Crystal record: SrCr2B2O7 (C2)

The starting structure is that of SrAl2B2O7 (R32), with Al replaced by Cr.

VASP relaxed the atoms and the lattice in PBE+U, with PBE PAW potentials (B, O, Cr_pv, Sr_sv), a 520 eV cutoff, Gaussian smearing of 0.05 eV, U = 3.7 eV on Cr d and 5×3×5 k-points along the computed cell's own vectors. r2SCAN was run once at that geometry, with no U, from the same starting spins. Its potential for Cr has the 3p shell in the core. The spins are collinear and spin–orbit coupling is left out, so no moment has an orbital part. An atom's moment is the part within a sphere round it, so the atoms' moments needn't add up to the cell's. In a test, such moments on V to Ni lay typically 0.2 to 0.4 μB from measured ordered moments. In a test, a search of spin orders like the one below ended with antiparallel spins for three in four known antiferromagnets, and with parallel ones for seven in eight ferromagnets.

Computing times, on virtual CPUs of a shared server
Method | k-points | Work | Runs | Total CPU time
PBE+U (VASP) | 5×3×5 | 1 cell of 24 atoms, relaxed | 24 | 26 h
r2SCAN (VASP) | 5×3×5 | 1 cell of 24 atoms, fixed geometry | 1 | 96 min
A total includes any relaxation, mostly from another method's geometry, and further runs for band edges, spin states, other properties or references, whose cells and meshes can differ.

A machine-learned potential finds that the relaxed structure, once disturbed, distorts and gains about 6 meV per atom or more. The PBE+U formation energy is against the pure elements, each relaxed by the same method but with no U on Cr. It includes the fitted corrections of Wang et al. (2021) that the Materials Project uses: −0.687 eV for each O and −1.999 eV for each Cr. In a test on known compounds, such values lay typically 0.05 eV per atom from measured enthalpies, and over 0.18 in one case of ten. It doesn't show whether the crystal is stable against other compounds.

The crystal is monoclinic (C2). Its 24-atom cell in extended XYZ format, in Å:
24
Lattice="4.9526 0 0 0 -8.6144 0.6354 -2.4763 -0.7791 -8.3808" pbc="T T T"
B 2.503 -1.747 -1.545
B 0.027 -7.646 -6.2
B 0.027 -6.055 -1.227
B 2.503 -3.339 -6.518
O 1.372 -7.447 -6.519
O -0.505 -8.908 -6.147
O -0.749 -6.501 -6.076
O 2.248 -6.85 -3.714
O 1.971 -0.486 -1.599
O 3.848 -1.947 -1.227
O 1.727 -2.892 -1.67
O -1.104 -3.14 -6.836
O 1.971 -4.601 -6.464
O 1.727 -2.194 -6.393
O -0.228 -2.543 -4.032
O 4.447 -4.793 -1.281
O 1.372 -6.254 -0.909
O 4.204 -7.199 -1.352
Cr 2.425 -6.236 -5.436
Cr -0.052 -3.158 -2.309
Cr -0.052 -1.928 -5.754
Cr 2.425 -7.465 -1.992
Sr 0.042 0 0
Sr 2.518 -4.307 0.318

Spin moments in μB, in the same order of atoms:
PBE+U: 0.01 0.01 −0.01 −0.01 −0.02 −0.01 −0.02 0.00 −0.01 −0.02 −0.02 0.02 0.01 0.02 0.00 0.01 0.02 0.02 2.85 2.85 −2.85 −2.85 0.00 0.00
r2SCAN: 0.01 0.01 −0.01 −0.01 0.00 −0.02 −0.01 0.00 −0.02 0.00 −0.01 0.00 0.02 0.01 0.00 0.02 0.00 0.01 2.74 2.74 −2.74 −2.74 0.00 0.00

Property | Method and value
Net spin moment of the 24-atom cell | PBE+U gives 0.00 μB, r2SCAN gives 0.00 μB
Formation energy | PBE+U gives −2.588 eV/atom
Volume | PBE+U gives 15.00 Å³ per atom

In PBE+U the state given has antiparallel spins that cancel, and a gap at the computed k-points. Its spins started with sizes of 4 μB on Cr. The cell was doubled to hold this order. The crystal was first relaxed from a start with parallel spins, and two other patterns of signs were then tried at that geometry. The lower lay 21 meV per atom of Cr below the first state, so it was relaxed in its turn and is the one given. The first had parallel spins, with a net moment of 12.00 μB for this cell. An order that wasn't tried may lie lower. The relaxation kept the symmetry of the atoms and their starting spins. Any distortions of under 0.02 Å were then averaged out. The crystal started in the space group R32 and ended in C2. That change may belong to this one state at 0 K, and need not be seen in a sample.